Relaxed structures: In2PAs

In In2PAs, every In atom was replaced by Al or Ga. Each began in the structure of In2PAs, and the atoms and the lattice relaxed within its symmetry.

In2PAs (I-42d), relaxed in PBEsol (VASP):
{"group": "I-42d", "cell": {"a": 5.984, "c": 11.958}, "sites": [["As", "4b", 0, 0, 0.5], ["In", "8d", 0.2387, 0.25, 0.125], ["P", "4a", 0, 0, 0]]}

Al2PAs (I-42d), relaxed in LDA (Quantum ESPRESSO):
{"group": "I-42d", "cell": {"a": 5.533, "c": 11.058}, "sites": [["Al", "8d", 0.2382, 0.25, 0.125], ["As", "4b", 0, 0, 0.5], ["P", "4a", 0, 0, 0]]}

Ga2PAs (I-42d), held on the lattice of In2PAs, relaxed in PBEsol (VASP):
{"group": "I-42d", "cell": {"a": 5.984, "c": 11.958}, "sites": [["As", "4b", 0, 0, 0.5], ["Ga", "8d", 0.2376, 0.25, 0.125], ["P", "4a", 0, 0, 0]]}

Ga2PAs (I-42d), held on the lattice of In2PAs, relaxed in LDA (Quantum ESPRESSO):
{"group": "I-42d", "cell": {"a": 5.925, "c": 11.841}, "sites": [["As", "4b", 0, 0, 0.5], ["Ga", "8d", 0.2377, 0.25, 0.125], ["P", "4a", 0, 0, 0]]}
